Computed properties of Cs2LiBi (Cmcm)

Cs2LiBi was derived from K2AgBi (C2221) by replacing K by Cs, then replacing Ag by Li.

How was it computed?
We optimised the atoms and lattice with plane-wave PBE in VASP, keeping the symmetry. We then ran the hybrid HSE06@PBE (GPAW) and MS2 (GPAW) on the result. For comparison we relaxed it with the machine-learned potential PET-MAD-S 1.6.

Computing times, on virtual CPUs of a shared server
Method | k-points | One run
PBE (VASP) | 4×4×4 | not given
MS2 (GPAW) | 4×4×4 | 12 min on 8 CPUs
HSE06@PBE (GPAW) | 2×2×2 | 2.1 min on 2 CPUs
PET-MAD-S 1.6 | n/a | under 1 s on 1 CPU
One run is the wall time to compute the 8-atom cell from scratch, at fixed geometry with those k-points, plus any analysis of its bands, orbitals and charges, which differs between methods.

Spin-orbit coupling is left out of the properties listed below, though the crystal holds Bi.

Where are the atoms?
data_Cs2LiBi
_symmetry_space_group_name_H-M 'Cmcm'
_symmetry_Int_Tables_number 63
_cell_length_a 11.962
_cell_length_b 9.059
_cell_length_c 6.95
_cell_angle_alpha 90
_cell_angle_beta 90
_cell_angle_gamma 90
loop_
_atom_site_label
_atom_site_fract_x
_atom_site_fract_y
_atom_site_fract_z
Cs1 0.3324 0.3582 0.25
Li1 0 0.5 0
Bi1 0 0.2608 0.25

What is known of its stability?
At 0 K, PET-MAD-S 1.6 finds no imaginary vibration in a supercell of 64 atoms.

What does the calculation predict?
Property | Method and value
Band gap (eV) | PBE gives 0.53, HSE06@PBE gives 1.04, MS2 gives 0.79
Formation energy (eV/atom) | PBE gives −0.426, PET-MAD-S 1.6 gives −0.549
Volume per atom (Å³) | PBE gives 47.07, PET-MAD-S 1.6 gives 46.18
Bulk modulus (GPa) | PET-MAD-S 1.6 gives 10
Harmonic-mean electron mass (m_e) | PBE gives 0.143

In PBE the gap is nearly direct; the valence edge is mainly Bi p; the conduction edge is mainly Cs s and Bi s.